Relaxed structures: PdCd3

In PdCd3, every Pd atom was replaced by Li, Ni or Cu. Each began in the structure of PdCd3, and the atoms and the lattice relaxed within its symmetry.

LiCd3 (Pm-3m), relaxed in PBEsol:
{"group": "Pm-3m", "cell": {"a": 4.259}, "sites": [["Cd", "3c", 0, 0.5, 0.5], ["Li", "1a", 0, 0, 0]]}

CuCd3 (Pm-3m), unstable to distortion according to a learned potential, relaxed in PBEsol:
{"group": "Pm-3m", "cell": {"a": 4.144}, "sites": [["Cd", "3c", 0, 0.5, 0.5], ["Cu", "1a", 0, 0, 0]]}

NiCd3 (Pm-3m), held on the lattice of PdCd3, spin-polarized, relaxed in PBEsol:
{"group": "Pm-3m", "cell": {"a": 4.161}, "sites": [["Cd", "3c", 0, 0.5, 0.5], ["Ni", "1a", 0, 0, 0]]}
